Relaxed structures: SnSi3Ge4

In SnSi3Ge4, every Sn atom was replaced by Ta or Pb. Each began in the structure of SnSi3Ge4, and the atoms and the lattice relaxed within its symmetry.

SnSi3Ge4 (P-4m2), relaxed in PBEsol (GPAW):
{"group": "P-4m2", "cell": {"a": 4.017, "c": 11.419}, "sites": [["Ge", "2g", 0, 0.5, 0.3573], ["Ge", "2g", 0, 0.5, 0.8804], ["Si", "1b", 0.5, 0.5, 0], ["Si", "2e", 0, 0, 0.2393], ["Sn", "1c", 0.5, 0.5, 0.5]]}
